Relaxed structures: Ag4S3O3

Biaxial strain was applied to Ag4S3O3 in the (100) plane. Positive strain is tensile. Indices refer to the conventional cell of the ordered crystal (P1). The atoms and the rest of the lattice relaxed, so that the only stress is the imposed one.

Ag4S3O3 (P1), -2% biaxial strain in the (100) plane, relaxed in r2SCAN:
10
Lattice="-0.9754 1.2745 4.0566 0.5939 -5.7921 -0.0739 7.1799 0.0035 -0.1302" pbc="T T T"
Ag 3.462 -4.294 0.106
Ag 6.86 -4.331 0.131
O 5.169 -5.439 0.445
S 5.776 -2.529 1.179
Ag 0.328 -0.969 1.698
S 2.459 -5.031 2.09
O 3.36 -1.937 2.691
Ag 3.545 -0.153 3.55
O 6.23 1.038 3.753
S 0.584 -1.681 3.957

Ag4S3O3 (P1), -2% biaxial strain in the (100) plane, relaxed in PBEsol:
10
Lattice="-0.9324 1.2609 3.9538 0.5898 -5.7704 -0.0541 7.0961 -0.0004 -0.0698" pbc="T T T"
S 1.544 -2.927 -0.04
Ag 3.426 -4.278 0.125
Ag 6.79 -4.323 0.197
O 5.108 -5.433 0.508
S 5.695 -2.531 1.225
Ag 0.332 -0.969 1.675
S 2.431 -5.006 2.097
O 3.375 -1.936 2.605
Ag 3.541 -0.164 3.483
O 6.2 1.007 3.686

Ag4S3O3 (P1), -1% biaxial strain in the (100) plane, relaxed in r2SCAN:
10
Lattice="-0.9638 1.2674 3.9711 0.5976 -5.8497 -0.0414 7.2496 0.0058 -0.094" pbc="T T T"
Ag 3.503 -4.331 0.141
Ag 6.927 -4.378 0.186
O 5.221 -5.475 0.479
S 5.848 -2.542 1.192
Ag 0.339 -0.989 1.672
S 2.488 -5.117 2.101
O 3.404 -1.957 2.656
Ag 3.597 -0.167 3.502
O 6.294 1.035 3.694
S 0.614 -1.747 3.917

Ag4S3O3 (P1), -1% biaxial strain in the (100) plane, relaxed in PBEsol:
10
Lattice="-0.9237 1.2575 3.8736 0.5938 -5.8279 -0.0276 7.1653 0.0017 -0.0377" pbc="T T T"
S 1.562 -2.984 0.002
Ag 6.856 -4.37 0.244
Ag 3.466 -4.316 0.154
O 5.16 -5.469 0.532
S 5.77 -2.544 1.233
Ag 0.344 -0.988 1.649
S 2.457 -5.088 2.104
O 3.417 -1.954 2.572
Ag 3.591 -0.174 3.437
O 6.259 1.008 3.629

Ag4S3O3 (P1), +1% biaxial strain in the (100) plane, relaxed in r2SCAN:
10
Lattice="-0.9447 1.2629 3.8032 0.6114 -5.9693 0.011 7.3988 0.0039 -0.024" pbc="T T T"
S 1.619 -3.135 0.03
Ag 3.591 -4.413 0.199
Ag 7.072 -4.481 0.288
O 5.334 -5.555 0.531
S 6.009 -2.574 1.209
Ag 0.367 -1.027 1.618
S 1.943 0.68 2.101
O 3.497 -1.993 2.582
Ag 3.707 -0.19 3.406
O 6.425 1.036 3.579

Ag4S3O3 (P1), +1% biaxial strain in the (100) plane, relaxed in PBEsol:
10
Lattice="-0.9078 1.2556 3.712 0.6079 -5.9471 0.0199 7.3133 -0.0004 0.0285" pbc="T T T"
S 1.6 -3.105 0.084
Ag 3.551 -4.398 0.207
Ag 6.999 -4.471 0.338
O 5.271 -5.549 0.576
S 5.931 -2.576 1.246
Ag 0.373 -1.025 1.596
S 1.915 0.689 2.093
O 3.507 -1.989 2.499
Ag 3.698 -0.195 3.342
O 6.385 1.014 3.516

Ag4S3O3 (P1), +2% biaxial strain in the (100) plane, relaxed in r2SCAN:
10
Lattice="-0.9378 1.2657 3.7258 0.6173 -6.0284 0.0294 7.4718 0.0039 0.0064" pbc="T T T"
S 1.637 -3.195 0.065
Ag 3.632 -4.453 0.222
Ag 7.141 -4.53 0.33
O 5.387 -5.596 0.547
S 6.089 -2.589 1.211
Ag 0.381 -1.045 1.59
S 1.967 0.658 2.082
O 3.541 -2.006 2.546
Ag 3.759 -0.196 3.36
O 6.486 1.045 3.523

Ag4S3O3 (P1), +2% biaxial strain in the (100) plane, relaxed in PBEsol:
10
Lattice="-0.9021 1.2599 3.6371 0.6139 -6.006 0.0356 7.3857 -0.0004 0.0578" pbc="T T T"
S 1.617 -3.165 0.117
Ag 3.591 -4.439 0.227
Ag 7.066 -4.52 0.378
O 5.323 -5.59 0.588
S 6.013 -2.59 1.246
Ag 0.389 -1.042 1.567
S 1.937 0.668 2.076
O 3.549 -2.001 2.464
Ag 3.748 -0.199 3.297
O 6.444 1.026 3.461

Ag4S3O3 (P1), +2% biaxial strain in the (100) plane, other dimensions held, relaxed in r2SCAN:
10
Lattice="-0.9717 1.2887 3.884 0.6176 -6.0284 -0.0128 7.4723 0.0038 -0.0582" pbc="T T T"
Ag 3.625 -4.465 0.177
Ag 7.135 -4.518 0.234
O 5.384 -5.598 0.463
S 6.086 -2.589 1.166
Ag 0.37 -1.039 1.642
S 1.965 0.675 2.116
O 3.512 -1.99 2.668
Ag 3.718 -0.172 3.468
O 6.456 1.076 3.664
S 0.662 -1.904 3.865

Ag4S3O3 (P1), +2% biaxial strain in the (100) plane, other dimensions held, relaxed in PBEsol:
10
Lattice="-0.9327 1.2797 3.7893 0.6139 -6.006 -0.0008 7.3857 -0.0004 -0.002" pbc="T T T"
S 1.615 -3.166 0.033
Ag 3.582 -4.452 0.19
Ag 7.059 -4.507 0.286
O 5.32 -5.589 0.513
S 6.013 -2.589 1.2
Ag 0.381 -1.039 1.617
S 1.937 0.682 2.108
O 3.52 -1.988 2.594
Ag 3.708 -0.178 3.407
O 6.416 1.054 3.604
